Crystal record: BiScAl2N4 (R-3m)

BiScAl2N4 was built from YScAl2N4 (R-3m; itself made from ScN by substitution) by replacing Y by Bi.

We optimised the atoms and lattice with plane-wave PBEsol in VASP, keeping the symmetry. For comparison we relaxed it with the machine-learned potential PET-OMAD-S.

Computing times, on virtual CPUs of a shared server
Method | k-points | One run
PBEsol (VASP) | 13×13×13 | 4.4 min on 1 CPU
PET-OMAD-S | n/a | under 1 s on 1 CPU
One run is the wall time to compute the 8-atom cell from scratch, at fixed geometry with those k-points, plus any analysis of its bands, orbitals and charges, which differs between methods.

A machine-learned potential finds that this structure, once disturbed, distorts and gains at least 53 meV per atom. The density of states is a broadened average over interpolated bands, and can be 20% or more from the value at the Fermi level itself. The orbitals' densities at the program's own Fermi level add up to more than the PBEsol density of states. Two such values in three are over 10% too low, and some by half.

The crystal is trigonal (R-3m). Its primitive cell in fractional coordinates:
a, b, c = 3.115, 3.115, 10.596 Å; α, β, γ = 90°, 98.45°, 120°
N 0.7785 0.3893 0.1678
N 0.2215 0.6107 0.8322
N 0.7495 0.8747 0.6242
N 0.2505 0.1253 0.3758
Al 0.5115 0.7558 0.2673
Al 0.4885 0.2442 0.7327
Sc 0 0.5 0.5
Bi 0 0 0

Formation energy (eV/atom): PBEsol gives −0.838, PET-OMAD-S gives −0.853
Volume per atom (Å³): PBEsol gives 10.97, PET-OMAD-S gives 10.90
Bulk modulus (GPa): PET-OMAD-S gives 203
Density of states at E_F (states/eV per atom): PBEsol gives 0.05

It has no band gap in PBEsol, and the states at the Fermi level are mainly N p.

At 0 K, PET-OMAD-S finds it unstable, with imaginary vibration in a supercell of 32 atoms (down to 50i cm⁻¹).